Computed properties of Zr3Co4Si4 (Immm)

This crystal was modelled from Hf3Co4Si4 (Immm) by replacing Hf by Zr.

The geometry is from r2SCAN (VASP, 450 eV cutoff) under symmetry constraints. Values from PBEsol (VASP) and the machine-learned potential MACE-MPA-0 follow a separate relaxation.

Computing times, on virtual CPUs of a shared Intel Xeon server
Method | k-points | One run
r2SCAN (VASP) | 8×8×8 | not given
r2SCAN (GPAW) | 8×8×8 | 24 min on 8 CPUs
PBEsol (VASP) | 8×8×8 | not given
MACE-MPA-0 | n/a | under 1 s on 1 CPU
One run is the wall time to compute the 11-atom cell from scratch, at fixed geometry with those k-points, plus any analysis of its bands, orbitals and charges, which differs between methods.

The properties listed below are for a state with no moment on Co. The density of states is a broadened average over interpolated bands, and can be 20% or more from the value at the Fermi level itself.

The crystal is orthorhombic, Immm (No. 71), with a = 3.772 Å, b = 6.426 Å, c = 12.656 Å. Its sites are Si 4h (0, 0.195, 1/2), 4i (0, 0, 0.2155); Co 8l (0, 0.300, 0.3236); Zr 2a (0, 0, 0), 4j (0, 1/2, 0.1282).

Property | Method and value
Formation energy (eV/atom) | r2SCAN gives −0.778, PBEsol gives −0.906, MACE-MPA-0 gives −0.822
Volume per atom (Å³) | r2SCAN gives 13.94, PBEsol gives 13.75, MACE-MPA-0 gives 14.29
Bulk modulus (GPa) | MACE-MPA-0 gives 191
Density of states within 0.4 eV of E_F (states/eV per atom) | r2SCAN gives 0.65, PBEsol gives 0.70

It has no band gap in r2SCAN, and the states at the Fermi level are mainly Co d.

At 0 K, MACE-MPA-0 finds no imaginary vibration in a supercell of 44 atoms.